Crystal record: Sr2InGa3O8 (R-3m)

This crystal was derived from SrIn2O4 (Fd-3m) by replacing 75% of the In by Ga in an ordered pattern.

Method
The DFT code relaxed the cell in HSE06, with the DFT code's soft PAW datasets, plane waves to 420 eV, Gaussian smearing of 0.02 eV. A copy was also relaxed with r2SCAN and the machine-learned potential MACE-MPA-0.

Computing times, on virtual CPUs of a shared AMD EPYC server
Method | k-points | One run
HSE06 | 5×5×5 | 36 s on 4 CPUs
r2SCAN | 5×5×5 | 38 s on 1 CPU
r2SCAN+D3(BJ)-ATM | 5×5×5 | 17 s on 1 CPU
r2SCANh | 3×3×3 | 49 s on 1 CPU
MACE-MPA-0 | n/a | under 1 s on 1 CPU
One run is the wall time to compute the 14-atom cell from scratch, at fixed geometry with those k-points, plus any analysis of its bands, orbitals and charges, which differs between methods. Semilocal runs correct the energies, forces and stresses of r2SCANh for a coarse k-mesh, and a single run's time leaves them out.

Structure
The crystal is trigonal, R-3m (No. 166, hexagonal axes), with a = 6.293 Å, c = 16.031 Å. Its sites are O 18h (0.1916, 0.3832, 0.0698), 6c (0, 0, 0.2711); Sr 6c (0, 0, 0.1261); Ga 9e (0, 1/2, 0); In 3b (0, 0, 1/2). Sr has 4 O at 2.28 to 2.33 Å; In has 6 O at 2.19 Å; Ga has 6 O at 2.03 to 2.07 Å.

Properties
Band gap (eV): HSE06 gives 3.57, r2SCAN gives 2.51
Formation energy (eV/atom): HSE06 gives −2.054, r2SCAN gives −2.212, MACE-MPA-0 gives −2.150
Volume per atom (Å³): HSE06 gives 13.09, r2SCAN gives 13.14, MACE-MPA-0 gives 13.75
Bulk modulus (GPa): HSE06 gives 147, r2SCAN gives 145, MACE-MPA-0 gives 120
Harmonic-mean electron mass (m_e): r2SCAN gives 0.297

In HSE06 the gap is indirect.

Stability
At 0 K, PBEsol in a DFT program finds no imaginary vibration at the zone centre. Its HSE06 energy of mixing from SrIn2O4 and SrGa2O4 in the Fd-3m structure is +6 meV/atom.